Relaxed structures: RuRh2CoAl4

Biaxial strain was applied to RuRh2CoAl4 in the (001) plane. Positive strain is tensile. The atoms and the rest of the lattice relaxed, so that the only stress is the imposed one.

RuRh2CoAl4 (P4mm), relaxed in r2SCAN (VASP):
{"group": "P4mm", "cell": {"a": 2.95, "c": 11.752}, "sites": [["Al", "1a", 0, 0, 0.257], ["Al", "1a", 0, 0, 0.5045], ["Al", "1a", 0, 0, 0.7403], ["Al", "1a", 0, 0, 0.9983], ["Co", "1b", 0.5, 0.5, 0.6261], ["Rh", "1b", 0.5, 0.5, 0.1237], ["Rh", "1b", 0.5, 0.5, 0.8693], ["Ru", "1b", 0.5, 0.5, 0.3809]]}

RuRh2CoAl4 (P4mm), relaxed in PBE (CP2K):
{"group": "P4mm", "cell": {"a": 2.973, "c": 11.835}, "sites": [["Al", "1a", 0, 0, 0.2575], ["Al", "1a", 0, 0, 0.505], ["Al", "1a", 0, 0, 0.7394], ["Al", "1a", 0, 0, 0.9981], ["Co", "1b", 0.5, 0.5, 0.6258], ["Rh", "1b", 0.5, 0.5, 0.1239], ["Rh", "1b", 0.5, 0.5, 0.8689], ["Ru", "1b", 0.5, 0.5, 0.3814]]}

RuRh2CoAl4 (P4mm), -0.75% biaxial strain in the (001) plane, relaxed in PBEsol (VASP):
{"group": "P4mm", "cell": {"a": 2.92, "c": 11.8}, "sites": [["Al", "1a", 0, 0, 0.2562], ["Al", "1a", 0, 0, 0.5056], ["Al", "1a", 0, 0, 0.7402], ["Al", "1a", 0, 0, 0.998], ["Co", "1b", 0.5, 0.5, 0.6261], ["Rh", "1b", 0.5, 0.5, 0.1236], ["Rh", "1b", 0.5, 0.5, 0.8695], ["Ru", "1b", 0.5, 0.5, 0.3808]]}

RuRh2CoAl4 (P4mm), -0.75% biaxial strain in the (001) plane, relaxed in r2SCAN (VASP):
{"group": "P4mm", "cell": {"a": 2.928, "c": 11.817}, "sites": [["Al", "1a", 0, 0, 0.2567], ["Al", "1a", 0, 0, 0.5051], ["Al", "1a", 0, 0, 0.7401], ["Al", "1a", 0, 0, 0.9981], ["Co", "1b", 0.5, 0.5, 0.6261], ["Rh", "1b", 0.5, 0.5, 0.1237], ["Rh", "1b", 0.5, 0.5, 0.8693], ["Ru", "1b", 0.5, 0.5, 0.381]]}

RuRh2CoAl4 (P4mm), -0.75% biaxial strain in the (001) plane, relaxed in PBE (CP2K):
{"group": "P4mm", "cell": {"a": 2.95, "c": 11.904}, "sites": [["Al", "1a", 0, 0, 0.2572], ["Al", "1a", 0, 0, 0.5055], ["Al", "1a", 0, 0, 0.7393], ["Al", "1a", 0, 0, 0.998], ["Co", "1b", 0.5, 0.5, 0.6258], ["Rh", "1b", 0.5, 0.5, 0.1239], ["Rh", "1b", 0.5, 0.5, 0.8689], ["Ru", "1b", 0.5, 0.5, 0.3814]]}

RuRh2CoAl4 (P4mm), -1.5% biaxial strain in the (001) plane, relaxed in PBEsol (VASP):
{"group": "P4mm", "cell": {"a": 2.898, "c": 11.87}, "sites": [["Al", "1a", 0, 0, 0.256], ["Al", "1a", 0, 0, 0.5061], ["Al", "1a", 0, 0, 0.74], ["Al", "1a", 0, 0, 0.9978], ["Co", "1b", 0.5, 0.5, 0.6261], ["Rh", "1b", 0.5, 0.5, 0.1236], ["Rh", "1b", 0.5, 0.5, 0.8695], ["Ru", "1b", 0.5, 0.5, 0.3808]]}

RuRh2CoAl4 (P4mm), -1.5% biaxial strain in the (001) plane, relaxed in r2SCAN (VASP):
{"group": "P4mm", "cell": {"a": 2.906, "c": 11.882}, "sites": [["Al", "1a", 0, 0, 0.2565], ["Al", "1a", 0, 0, 0.5056], ["Al", "1a", 0, 0, 0.7399], ["Al", "1a", 0, 0, 0.998], ["Co", "1b", 0.5, 0.5, 0.6262], ["Rh", "1b", 0.5, 0.5, 0.1237], ["Rh", "1b", 0.5, 0.5, 0.8692], ["Ru", "1b", 0.5, 0.5, 0.381]]}

RuRh2CoAl4 (P4mm), -1.5% biaxial strain in the (001) plane, relaxed in PBE (CP2K):
{"group": "P4mm", "cell": {"a": 2.928, "c": 11.975}, "sites": [["Al", "1a", 0, 0, 0.2569], ["Al", "1a", 0, 0, 0.506], ["Al", "1a", 0, 0, 0.7392], ["Al", "1a", 0, 0, 0.9978], ["Co", "1b", 0.5, 0.5, 0.6259], ["Rh", "1b", 0.5, 0.5, 0.1239], ["Rh", "1b", 0.5, 0.5, 0.8689], ["Ru", "1b", 0.5, 0.5, 0.3814]]}

RuRh2CoAl4 (P4mm), -2.25% biaxial strain in the (001) plane, relaxed in PBEsol (VASP):
{"group": "P4mm", "cell": {"a": 2.876, "c": 11.944}, "sites": [["Al", "1a", 0, 0, 0.2558], ["Al", "1a", 0, 0, 0.5066], ["Al", "1a", 0, 0, 0.7398], ["Al", "1a", 0, 0, 0.9977], ["Co", "1b", 0.5, 0.5, 0.6261], ["Rh", "1b", 0.5, 0.5, 0.1237], ["Rh", "1b", 0.5, 0.5, 0.8694], ["Ru", "1b", 0.5, 0.5, 0.3809]]}

RuRh2CoAl4 (P4mm), -2.25% biaxial strain in the (001) plane, relaxed in r2SCAN (VASP):
{"group": "P4mm", "cell": {"a": 2.884, "c": 11.952}, "sites": [["Al", "1a", 0, 0, 0.2562], ["Al", "1a", 0, 0, 0.5062], ["Al", "1a", 0, 0, 0.7397], ["Al", "1a", 0, 0, 0.9978], ["Co", "1b", 0.5, 0.5, 0.6262], ["Rh", "1b", 0.5, 0.5, 0.1237], ["Rh", "1b", 0.5, 0.5, 0.8692], ["Ru", "1b", 0.5, 0.5, 0.3811]]}

RuRh2CoAl4 (P4mm), -2.25% biaxial strain in the (001) plane, relaxed in PBE (CP2K):
{"group": "P4mm", "cell": {"a": 2.906, "c": 12.052}, "sites": [["Al", "1a", 0, 0, 0.2567], ["Al", "1a", 0, 0, 0.5065], ["Al", "1a", 0, 0, 0.739], ["Al", "1a", 0, 0, 0.9977], ["Co", "1b", 0.5, 0.5, 0.6258], ["Rh", "1b", 0.5, 0.5, 0.1239], ["Rh", "1b", 0.5, 0.5, 0.8689], ["Ru", "1b", 0.5, 0.5, 0.3814]]}

RuRh2CoAl4 (P4mm), -2.25% biaxial strain in the (001) plane, other dimensions held, relaxed in PBEsol (VASP):
{"group": "P4mm", "cell": {"a": 2.876, "c": 11.732}, "sites": [["Al", "1a", 0, 0, 0.2559], ["Al", "1a", 0, 0, 0.5066], ["Al", "1a", 0, 0, 0.7398], ["Al", "1a", 0, 0, 0.9977], ["Co", "1b", 0.5, 0.5, 0.6261], ["Rh", "1b", 0.5, 0.5, 0.1237], ["Rh", "1b", 0.5, 0.5, 0.8693], ["Ru", "1b", 0.5, 0.5, 0.381]]}

RuRh2CoAl4 (P4mm), -2.25% biaxial strain in the (001) plane, other dimensions held, relaxed in r2SCAN (VASP):
{"group": "P4mm", "cell": {"a": 2.884, "c": 11.752}, "sites": [["Al", "1a", 0, 0, 0.2563], ["Al", "1a", 0, 0, 0.5061], ["Al", "1a", 0, 0, 0.7397], ["Al", "1a", 0, 0, 0.9978], ["Co", "1b", 0.5, 0.5, 0.6261], ["Rh", "1b", 0.5, 0.5, 0.1237], ["Rh", "1b", 0.5, 0.5, 0.8691], ["Ru", "1b", 0.5, 0.5, 0.3811]]}

RuRh2CoAl4 (P4mm), -2.25% biaxial strain in the (001) plane, other dimensions held, relaxed in PBE (CP2K):
{"group": "P4mm", "cell": {"a": 2.906, "c": 11.835}, "sites": [["Al", "1a", 0, 0, 0.2568], ["Al", "1a", 0, 0, 0.5064], ["Al", "1a", 0, 0, 0.739], ["Al", "1a", 0, 0, 0.9977], ["Co", "1b", 0.5, 0.5, 0.6258], ["Rh", "1b", 0.5, 0.5, 0.124], ["Rh", "1b", 0.5, 0.5, 0.8688], ["Ru", "1b", 0.5, 0.5, 0.3815]]}
